Relaxed structures: Zr2Ta2MoC5

In Zr2Ta2MoC5, one C atom in 15 (next to 6 Ta) was replaced by N or P. All runs used one cell of 30 atoms, in which the atoms and the lattice relaxed.

Zr2Ta2MoC5 (C2/m), relaxed in HSE06:
{"group": "C2/m", "cell": {"a": 5.527, "b": 3.191, "c": 13.119, "beta": 98.08}, "sites": [["C", "2a", 0, 0, 0], ["C", "4i", 0.1017, 0.5, 0.8053], ["C", "4i", 0.1977, 0, 0.5926], ["Mo", "2d", 0, 0.5, 0.5], ["Ta", "4i", 0.1985, 0.5, 0.0963], ["Zr", "4i", 0.1012, 0, 0.3035]]}

N substituting for C (next to 6 Ta) in Zr2Ta2MoC5 (C2/m), 1 in 15, relaxed in r2SCAN:
{"group": "C2/m", "cell": {"a": 5.558, "b": 9.63, "c": 13.163, "beta": 98.08}, "sites": [["C", "4g", 0, 0.3334, 0], ["C", "4i", 0.1007, 0.5, 0.8069], ["C", "4i", 0.1968, 0, 0.5943], ["C", "8j", 0.1034, 0.1677, 0.8069], ["C", "8j", 0.1985, 0.3339, 0.5929], ["Mo", "2d", 0, 0.5, 0.5], ["Mo", "4h", 0, 0.1591, 0.5], ["N", "2a", 0, 0, 0], ["Ta", "4i", 0.1816, 0.5, 0.0962], ["Ta", "8j", 0.2077, 0.1754, 0.0962], ["Zr", "4i", 0.0989, 0, 0.297], ["Zr", "8j", 0.1011, 0.333, 0.3061]]}

N substituting for C (next to 6 Ta) in Zr2Ta2MoC5 (C2/m), 1 in 15, relaxed in PBEsol:
{"group": "C2/m", "cell": {"a": 5.518, "b": 9.555, "c": 13.078, "beta": 98.08}, "sites": [["C", "4g", 0, 0.3334, 0], ["C", "4i", 0.1011, 0.5, 0.8063], ["C", "4i", 0.1971, 0, 0.5934], ["C", "8j", 0.1027, 0.1673, 0.8063], ["C", "8j", 0.1978, 0.3336, 0.5923], ["Mo", "2d", 0, 0.5, 0.5], ["Mo", "4h", 0, 0.1619, 0.5], ["N", "2a", 0, 0, 0], ["Ta", "4i", 0.1849, 0.5, 0.0967], ["Ta", "8j", 0.2063, 0.1738, 0.0967], ["Zr", "4i", 0.0996, 0, 0.2987], ["Zr", "8j", 0.1013, 0.3331, 0.3051]]}

N substituting for C (next to 6 Ta) in Zr2Ta2MoC5 (C2/m), 1 in 15, relaxed in HSE06:
{"group": "C2/m", "cell": {"a": 5.535, "b": 9.59, "c": 13.092, "beta": 98.11}, "sites": [["C", "4g", 0, 0.3334, 0], ["C", "4i", 0.1003, 0.5, 0.806], ["C", "4i", 0.1964, 0, 0.5943], ["C", "8j", 0.1032, 0.1678, 0.8061], ["C", "8j", 0.1983, 0.334, 0.5922], ["Mo", "2d", 0, 0.5, 0.5], ["Mo", "4h", 0, 0.1581, 0.5], ["N", "2a", 0, 0, 0], ["Ta", "4i", 0.1813, 0.5, 0.0961], ["Ta", "8j", 0.2079, 0.1756, 0.0961], ["Zr", "4i", 0.099, 0, 0.2975], ["Zr", "8j", 0.1013, 0.333, 0.307]]}

P substituting for C (next to 6 Ta) in Zr2Ta2MoC5 (C2/m), 1 in 15, relaxed in r2SCAN:
{"group": "P-1", "cell": {"a": 5.63, "b": 5.631, "c": 13.262, "alpha": 85.95, "beta": 81.88, "gamma": 60.01}, "sites": [["C", "2i", 0.0657, 0.668, 0.8019], ["C", "2i", 0.1356, 0.3328, 0.5915], ["C", "2i", 0.1971, 0.9999, 0.4074], ["C", "2i", 0.2664, 0.6678, 0.1981], ["C", "2i", 0.3334, 0.3331, 0], ["C", "2i", 0.3978, 0.0001, 0.8019], ["C", "2i", 0.4685, 0.6673, 0.5914], ["Mo", "1f", 0.5, 0, 0.5], ["Mo", "2i", 0.1576, 0.6831, 0.5], ["P", "1a", 0, 0, 0], ["Ta", "2i", 0.0337, 0.3683, 0.8988], ["Ta", "2i", 0.3344, 0.9998, 0.1014], ["Ta", "2i", 0.402, 0.6318, 0.8988], ["Zr", "2i", 0.0999, 0.0001, 0.6995], ["Zr", "2i", 0.2313, 0.3341, 0.3093], ["Zr", "2i", 0.4346, 0.3344, 0.6906]]}

P substituting for C (next to 6 Ta) in Zr2Ta2MoC5 (C2/m), 1 in 15, relaxed in PBEsol:
{"group": "P-1", "cell": {"a": 5.584, "b": 5.584, "c": 13.184, "alpha": 94.05, "beta": 94.05, "gamma": 119.99}, "sites": [["C", "2i", 0.0661, 0.736, 0.1985], ["C", "2i", 0.1362, 0.4697, 0.4092], ["C", "2i", 0.1972, 0.1972, 0.5916], ["C", "2i", 0.264, 0.9339, 0.8015], ["C", "2i", 0.3334, 0.6666, 0], ["C", "2i", 0.3963, 0.3963, 0.1986], ["C", "2i", 0.4697, 0.1362, 0.4092], ["Mo", "1h", 0.5, 0.5, 0.5], ["Mo", "2i", 0.1616, 0.8387, 0.5], ["P", "1a", 0, 0, 0], ["Ta", "2i", 0.0342, 0.4001, 0.1022], ["Ta", "2i", 0.3316, 0.3316, 0.8976], ["Ta", "2i", 0.4001, 0.0342, 0.1022], ["Zr", "2i", 0.1007, 0.1007, 0.3023], ["Zr", "2i", 0.2308, 0.5648, 0.6915], ["Zr", "2i", 0.4352, 0.7691, 0.3084]]}

P substituting for C (next to 6 Ta) in Zr2Ta2MoC5 (C2/m), 1 in 15, relaxed in HSE06:
{"group": "P-1", "cell": {"a": 5.606, "b": 5.608, "c": 13.19, "alpha": 85.93, "beta": 81.85, "gamma": 60.02}, "sites": [["C", "2i", 0.066, 0.6677, 0.8012], ["C", "2i", 0.1359, 0.3327, 0.5908], ["C", "2i", 0.1967, 0, 0.4075], ["C", "2i", 0.2664, 0.6676, 0.1989], ["C", "2i", 0.3335, 0.3331, 0], ["C", "2i", 0.3982, 0.0001, 0.8012], ["C", "2i", 0.4685, 0.6675, 0.5908], ["Mo", "1f", 0.5, 0, 0.5], ["Mo", "2i", 0.1571, 0.685, 0.5001], ["P", "1a", 0, 0, 0], ["Ta", "2i", 0.0333, 0.3689, 0.899], ["Ta", "2i", 0.3351, 0.9999, 0.1012], ["Ta", "2i", 0.4023, 0.6311, 0.8991], ["Zr", "2i", 0.1001, 0.0001, 0.699], ["Zr", "2i", 0.231, 0.3343, 0.31], ["Zr", "2i", 0.4348, 0.3345, 0.6899]]}
